Relaxed structures: Mn2NiO3

Films of Mn2NiO3 with (10-10) faces were cut to different thicknesses. Each has the bulk's composition, and bare surfaces. Indices refer to the conventional cell of the ordered crystal (P-3m1). On the cubic axes of the simpler crystal in which Mn and Ni aren't told apart, (10-10) is of the type {211}. The in-plane lattice was held at the bulk's, and all atoms relaxed.

Mn2NiO3 (P-3m1), spin-polarized, relaxed in PBEsol (Quantum ESPRESSO):
{"group": "P-3m1", "cell": {"a": 3.076, "c": 7.17}, "sites": [["Mn", "2d", "1/3", "2/3", 0.6795], ["Ni", "1a", 0, 0, 0], ["O", "1b", 0, 0, 0.5], ["O", "2d", "1/3", "2/3", 0.1664]]}

The (10-10) surface of Mn2NiO3 (P-3m1), 5.3 Å film, spin-polarized, relaxed in PBEsol (Quantum ESPRESSO):
12
Lattice="3.0753 0 0 0 7.1693 0 0 0 17.4308" pbc="T T F"
O 0 6.382 6.393
Mn 0 4.565 6.638
O 1.538 3.192 6.837
Mn 0 2.035 7.587
Ni 1.538 6.37 7.554
O 1.538 1.107 8.38
O 0 6.062 9.051
Mn 1.538 5.135 9.844
Ni 0 0.799 9.877
O 0 3.978 10.594
Mn 1.538 2.604 10.793
O 1.538 0.787 11.038

The (10-10) surface of Mn2NiO3 (P-3m1), 8.0 Å film, spin-polarized, relaxed in PBEsol (Quantum ESPRESSO) (doubtful):
18
Lattice="3.0753 0 0 0 7.1693 0 0 0 20.0893" pbc="T T F"
O 0 0.729 6.704
Mn 0 4.9 6.735
Ni 1.538 6.936 7.186
O 1.538 3.669 7.519
Mn 0 2.088 8.014
O 0 5.898 8.481
Mn 1.538 4.73 9.246
O 1.538 1.31 9.299
Ni 0 0 10.045
O 0 3.585 10.045
Mn 1.538 2.439 10.843
O 1.538 5.86 10.79
O 0 1.272 11.608
Mn 0 5.081 12.076
O 1.538 3.5 12.57
Ni 1.538 0.233 12.904
Mn 0 2.269 13.354
O 0 6.44 13.386
